Crystal record: In3La2YGa3 (Amm2)

This crystal was modelled from MgYZn (P-62m) by replacing Mg by In, then replacing Zn by Ga, then replacing 66.7% of the Y by La in an ordered pattern.

How was it computed?
VASP relaxed the cell in r2SCAN, with PBE PAW potentials (Ga_d, Y_sv, In_d, La), a 450 eV cutoff, Gaussian smearing of 0.1 eV. A copy was also relaxed with PBEsol (VASP), the machine-learned potential PET-OMAD-S and BEEF-vdW (VASP).

Computing times, on virtual CPUs of a shared Intel Xeon server
Method | k-points | One run
r2SCAN (VASP) | 5×5×8 | 80 s on 16 CPUs
PBEsol (VASP) | 5×5×8 | 3.7 min on 2 CPUs
BEEF-vdW (VASP) | 5×5×8 | 3.4 min on 6 CPUs
SCAN (VASP) | 5×5×8 | 11 min on 4 CPUs
PET-OMAD-S | n/a | under 1 s on 1 CPU
One run is the wall time to compute the 9-atom cell from scratch, at fixed geometry with those k-points, plus any analysis of its bands, orbitals and charges, which differs between methods.

BEEF-vdW is a GGA with nonlocal correlation for dispersion forces, fitted with surface chemistry in mind. The density of states is a broadened average over interpolated bands, and can be 20% or more from the value at the Fermi level itself.

Where are the atoms?
The crystal is orthorhombic, Amm2 (No. 38), with a = 4.511 Å, b = 13.022 Å, c = 7.624 Å. Its sites are In 4e (1/2, 0.1266, 0.129), 2b (1/2, 0, 0.744); Ga 2a (0, 0, 0.009), 4e (1/2, 0.1607, 0.497); La 4d (0, 0.3009, 0.298); Y 2a (0, 0, 0.397).

What does the calculation predict?
Method | Formation energy (eV/atom) | Volume per atom (Å³) | Bulk modulus (GPa) | Density of states within 0.4 eV of E_F (states/eV per atom)
r2SCAN | −0.644 | 24.88 | n/a | 0.53
PBEsol | −0.575 | 24.00 | n/a | 0.58
PET-OMAD-S | −0.570 | 23.83 | 61 | n/a
BEEF-vdW | −0.519 | 25.62 | n/a | 0.62

It has no band gap in r2SCAN.

What is known of its stability?
At 0 K, PET-OMAD-S finds no imaginary vibration in a supercell of 18 atoms. Its r2SCAN energy of mixing from InYGa and InLaGa in the P-62m structure is +4 meV/atom.